Relaxed structures: Cu3Se2Te

Biaxial strain was applied to Cu3Se2Te in the (0001) plane. Positive strain is tensile. Indices refer to the conventional cell of the ordered crystal (P3m1). The atoms and the rest of the lattice relaxed, so that the only stress is the imposed one.

Cu3Se2Te (P3m1), unstable to distortion according to a learned potential, relaxed in PBEsol (Quantum ESPRESSO) (doubtful):
{"group": "P3m1", "cell": {"a": 3.962, "c": 17.907}, "sites": [["Cu", "1a", 0, 0, 0.2223], ["Cu", "1a", 0, 0, 0.5904], ["Cu", "1a", 0, 0, 0.8779], ["Cu", "1c", "2/3", "1/3", 0.1219], ["Cu", "1c", "2/3", "1/3", 0.3912], ["Cu", "1c", "2/3", "1/3", 0.8017], ["Se", "1b", "1/3", "2/3", 0.0826], ["Se", "1b", "1/3", "2/3", 0.4245], ["Se", "1b", "1/3", "2/3", 0.561], ["Se", "1c", "2/3", "1/3", 0.257], ["Te", "1a", 0, 0, 0.7353], ["Te", "1b", "1/3", "2/3", 0.9344]]}

Cu3Se2Te (P3m1), +1% biaxial strain in the (0001) plane, relaxed in PBEsol (Quantum ESPRESSO) (doubtful):
{"group": "P3m1", "cell": {"a": 4.0, "c": 17.8}, "sites": [["Cu", "1a", 0, 0, 0.2256], ["Cu", "1a", 0, 0, 0.5897], ["Cu", "1a", 0, 0, 0.879], ["Cu", "1c", "2/3", "1/3", 0.12], ["Cu", "1c", "2/3", "1/3", 0.3914], ["Cu", "1c", "2/3", "1/3", 0.8009], ["Se", "1b", "1/3", "2/3", 0.0823], ["Se", "1b", "1/3", "2/3", 0.4241], ["Se", "1b", "1/3", "2/3", 0.5613], ["Se", "1c", "2/3", "1/3", 0.256], ["Te", "1a", 0, 0, 0.7358], ["Te", "1b", "1/3", "2/3", 0.9338]]}

Cu3Se2Te (P3m1), +2% biaxial strain in the (0001) plane, relaxed in PBEsol (Quantum ESPRESSO) (doubtful):
{"group": "P3m1", "cell": {"a": 4.04, "c": 17.701}, "sites": [["Cu", "1a", 0, 0, 0.231], ["Cu", "1a", 0, 0, 0.5889], ["Cu", "1a", 0, 0, 0.8798], ["Cu", "1c", "2/3", "1/3", 0.1179], ["Cu", "1c", "2/3", "1/3", 0.3916], ["Cu", "1c", "2/3", "1/3", 0.7994], ["Se", "1b", "1/3", "2/3", 0.0819], ["Se", "1b", "1/3", "2/3", 0.4238], ["Se", "1b", "1/3", "2/3", 0.5615], ["Se", "1c", "2/3", "1/3", 0.2551], ["Te", "1a", 0, 0, 0.736], ["Te", "1b", "1/3", "2/3", 0.9331]]}

Cu3Se2Te (P3m1), +3% biaxial strain in the (0001) plane, relaxed in PBEsol (Quantum ESPRESSO) (doubtful):
{"group": "P3m1", "cell": {"a": 4.079, "c": 17.607}, "sites": [["Cu", "1a", 0, 0, 0.2374], ["Cu", "1a", 0, 0, 0.5883], ["Cu", "1a", 0, 0, 0.8807], ["Cu", "1c", "2/3", "1/3", 0.1155], ["Cu", "1c", "2/3", "1/3", 0.3913], ["Cu", "1c", "2/3", "1/3", 0.798], ["Se", "1b", "1/3", "2/3", 0.0815], ["Se", "1b", "1/3", "2/3", 0.4233], ["Se", "1b", "1/3", "2/3", 0.5616], ["Se", "1c", "2/3", "1/3", 0.2537], ["Te", "1a", 0, 0, 0.7363], ["Te", "1b", "1/3", "2/3", 0.9323]]}

Cu3Se2Te (P3m1), +3% biaxial strain in the (0001) plane, other dimensions held, relaxed in PBEsol (Quantum ESPRESSO) (doubtful):
{"group": "P3m1", "cell": {"a": 4.079, "c": 17.91}, "sites": [["Cu", "1a", 0, 0, 0.2383], ["Cu", "1a", 0, 0, 0.589], ["Cu", "1a", 0, 0, 0.8798], ["Cu", "1c", "2/3", "1/3", 0.1162], ["Cu", "1c", "2/3", "1/3", 0.3904], ["Cu", "1c", "2/3", "1/3", 0.7979], ["Se", "1b", "1/3", "2/3", 0.0805], ["Se", "1b", "1/3", "2/3", 0.4241], ["Se", "1b", "1/3", "2/3", 0.5609], ["Se", "1c", "2/3", "1/3", 0.2535], ["Te", "1a", 0, 0, 0.7369], ["Te", "1b", "1/3", "2/3", 0.9326]]}
